Relaxed structures: C3H5ClN2O

In C3H5ClN2O, every O atom was replaced by S, Se or Te. Each began in the structure of C3H5ClN2O, and the atoms and the lattice relaxed within its symmetry.

C3H5ClN2O (P21/c), relaxed in HSE06+D3 (VASP):
{"group": "P2_1/c", "cell": {"a": 4.236, "b": 10.887, "c": 11.549, "beta": 108.04}, "sites": [["C", "4e", 0.1324, 0.0679, 0.2065], ["C", "4e", 0.2193, 0.5514, 0.8696], ["C", "4e", 0.3557, 0.6062, 0.7908], ["Cl", "4e", 0.4068, 0.1791, 0.9808], ["H", "4e", 0.0419, 0.141, 0.142], ["H", "4e", 0.0777, 0.2035, 0.403], ["H", "4e", 0.2059, 0.5789, 0.9575], ["H", "4e", 0.372, 0.5524, 0.6174], ["H", "4e", 0.482, 0.6926, 0.7972], ["N", "4e", 0.0845, 0.0563, 0.3145], ["N", "4e", 0.3004, 0.5307, 0.6921], ["O", "4e", 0.0868, 0.6369, 0.1389]]}

C3H5ClN2O (P21/c), relaxed in rVV10 (our DFT code):
{"group": "P2_1/c", "cell": {"a": 4.175, "b": 10.778, "c": 11.565, "beta": 108.16}, "sites": [["C", "4e", 0.1235, 0.0721, 0.207], ["C", "4e", 0.2178, 0.5526, 0.8701], ["C", "4e", 0.3593, 0.6056, 0.7899], ["Cl", "4e", 0.4075, 0.1775, 0.9836], ["H", "4e", 0.0248, 0.1463, 0.1426], ["H", "4e", 0.0608, 0.2062, 0.4061], ["H", "4e", 0.2062, 0.582, 0.9583], ["H", "4e", 0.3721, 0.5469, 0.6153], ["H", "4e", 0.4911, 0.6926, 0.7948], ["N", "4e", 0.0748, 0.0572, 0.3158], ["N", "4e", 0.2997, 0.5269, 0.6913], ["O", "4e", 0.1084, 0.6377, 0.1362]]}

C3H5ClN2O (P21/c), relaxed in r2SCAN+D3(BJ) (our DFT code):
{"group": "P2_1/c", "cell": {"a": 4.208, "b": 10.66, "c": 11.526, "beta": 108.13}, "sites": [["C", "4e", 0.122, 0.0748, 0.2062], ["C", "4e", 0.2215, 0.5521, 0.8675], ["C", "4e", 0.3635, 0.6028, 0.787], ["Cl", "4e", 0.3994, 0.1792, 0.9805], ["H", "4e", 0.0218, 0.1499, 0.143], ["H", "4e", 0.0572, 0.2048, 0.4048], ["H", "4e", 0.212, 0.5827, 0.9553], ["H", "4e", 0.3719, 0.5402, 0.6139], ["H", "4e", 0.4982, 0.6889, 0.7906], ["N", "4e", 0.0751, 0.0576, 0.3144], ["N", "4e", 0.3004, 0.5226, 0.6897], ["O", "4e", 0.106, 0.6355, 0.1373]]}

C3H5ClN2O (P21/c), relaxed in r2SCAN+rVV10 (our DFT code):
{"group": "P2_1/c", "cell": {"a": 4.176, "b": 10.604, "c": 11.517, "beta": 108.16}, "sites": [["C", "4e", 0.1188, 0.0761, 0.2066], ["C", "4e", 0.2205, 0.5523, 0.8674], ["C", "4e", 0.3642, 0.6023, 0.7865], ["Cl", "4e", 0.398, 0.1789, 0.9805], ["H", "4e", 0.0162, 0.1518, 0.1436], ["H", "4e", 0.0506, 0.2054, 0.4053], ["H", "4e", 0.2117, 0.5836, 0.9553], ["H", "4e", 0.3714, 0.538, 0.6134], ["H", "4e", 0.4988, 0.1887, 0.7102], ["N", "4e", 0.0715, 0.058, 0.3146], ["N", "4e", 0.2998, 0.5212, 0.6895], ["O", "4e", 0.1128, 0.6354, 0.1369]]}

C3H5ClN2S (P21/c), relaxed in rVV10 (our DFT code):
{"group": "P2_1/c", "cell": {"a": 4.193, "b": 11.275, "c": 12.495, "beta": 98.52}, "sites": [["C", "4e", 0.1283, 0.0661, 0.2064], ["C", "4e", 0.2553, 0.5397, 0.8576], ["C", "4e", 0.3873, 0.5946, 0.7771], ["Cl", "4e", 0.4594, 0.6821, 0.4924], ["H", "4e", 0.0189, 0.1314, 0.1483], ["H", "4e", 0.1201, 0.224, 0.4285], ["H", "4e", 0.255, 0.5635, 0.9416], ["H", "4e", 0.3599, 0.552, 0.6089], ["H", "4e", 0.4743, 0.1755, 0.7222], ["N", "4e", 0.0956, 0.0605, 0.3121], ["N", "4e", 0.3058, 0.5273, 0.6844], ["S", "4e", 0.1417, 0.6585, 0.1196]]}

C3H5ClN2S (P21/c), relaxed in r2SCAN+D3(BJ) (our DFT code):
{"group": "P2_1/c", "cell": {"a": 4.195, "b": 11.237, "c": 12.441, "beta": 98.69}, "sites": [["C", "4e", 0.1287, 0.0651, 0.2057], ["C", "4e", 0.2566, 0.5405, 0.8568], ["C", "4e", 0.3881, 0.5946, 0.7763], ["Cl", "4e", 0.4634, 0.6832, 0.4947], ["H", "4e", 0.0197, 0.1305, 0.148], ["H", "4e", 0.1196, 0.2221, 0.4264], ["H", "4e", 0.2573, 0.564, 0.9406], ["H", "4e", 0.3596, 0.552, 0.6088], ["H", "4e", 0.4728, 0.1748, 0.7233], ["N", "4e", 0.0967, 0.0592, 0.3111], ["N", "4e", 0.3056, 0.5274, 0.684], ["S", "4e", 0.1371, 0.6555, 0.1221]]}

C3H5ClN2S (P21/c), relaxed in r2SCAN+rVV10 (our DFT code):
{"group": "P2_1/c", "cell": {"a": 4.191, "b": 11.19, "c": 12.409, "beta": 99.22}, "sites": [["C", "4e", 0.1278, 0.0656, 0.2055], ["C", "4e", 0.2532, 0.5409, 0.857], ["C", "4e", 0.3892, 0.5943, 0.7771], ["Cl", "4e", 0.4714, 0.6827, 0.4956], ["H", "4e", 0.0188, 0.1315, 0.1473], ["H", "4e", 0.1131, 0.2231, 0.4254], ["H", "4e", 0.2526, 0.5649, 0.941], ["H", "4e", 0.3647, 0.5503, 0.6094], ["H", "4e", 0.469, 0.1745, 0.7218], ["N", "4e", 0.0922, 0.0589, 0.3107], ["N", "4e", 0.3082, 0.5265, 0.6845], ["S", "4e", 0.1437, 0.655, 0.1234]]}

C3H5ClN2Se (P21/c), relaxed in rVV10 (our DFT code):
{"group": "P2_1/c", "cell": {"a": 4.114, "b": 11.239, "c": 13.278, "beta": 91.5}, "sites": [["C", "4e", 0.1912, 0.06, 0.2156], ["C", "4e", 0.3672, 0.5446, 0.8474], ["C", "4e", 0.4643, 0.6023, 0.7624], ["Cl", "4e", 0.3325, 0.6738, 0.4743], ["H", "4e", 0.0693, 0.1258, 0.1681], ["H", "4e", 0.2513, 0.225, 0.4465], ["H", "4e", 0.3703, 0.5594, 0.6063], ["H", "4e", 0.3956, 0.5689, 0.9259], ["H", "4e", 0.4001, 0.1838, 0.7473], ["N", "4e", 0.1992, 0.0568, 0.3168], ["N", "4e", 0.352, 0.5354, 0.6813], ["Se", "4e", 0.057, 0.6698, 0.095]]}

C3H5ClN2Se (P21/c), relaxed in r2SCAN+D3(BJ) (our DFT code):
{"group": "P2_1/c", "cell": {"a": 4.065, "b": 11.279, "c": 13.269, "beta": 90.56}, "sites": [["C", "4e", 0.1879, 0.0602, 0.2153], ["C", "4e", 0.3536, 0.544, 0.8465], ["C", "4e", 0.4502, 0.6024, 0.7619], ["Cl", "4e", 0.3319, 0.6759, 0.4767], ["H", "4e", 0.0722, 0.1263, 0.1681], ["H", "4e", 0.2474, 0.2209, 0.4434], ["H", "4e", 0.3639, 0.5601, 0.6071], ["H", "4e", 0.3786, 0.5674, 0.9247], ["H", "4e", 0.4187, 0.1843, 0.7477], ["N", "4e", 0.1926, 0.0574, 0.3157], ["N", "4e", 0.3442, 0.5356, 0.6814], ["Se", "4e", 0.0596, 0.6689, 0.0978]]}

C3H5ClN2Se (P21/c), relaxed in r2SCAN+rVV10 (our DFT code):
{"group": "P2_1/c", "cell": {"a": 4.026, "b": 11.218, "c": 13.3, "beta": 90.5}, "sites": [["C", "4e", 0.1872, 0.0608, 0.2158], ["C", "4e", 0.3569, 0.5451, 0.8456], ["C", "4e", 0.4526, 0.603, 0.7607], ["Cl", "4e", 0.3324, 0.6747, 0.4759], ["H", "4e", 0.0695, 0.1278, 0.1694], ["H", "4e", 0.2509, 0.2217, 0.4435], ["H", "4e", 0.3635, 0.5589, 0.6066], ["H", "4e", 0.3842, 0.5693, 0.9235], ["H", "4e", 0.4149, 0.1853, 0.7497], ["N", "4e", 0.194, 0.0572, 0.316], ["N", "4e", 0.344, 0.5352, 0.681], ["Se", "4e", 0.0592, 0.6685, 0.097]]}
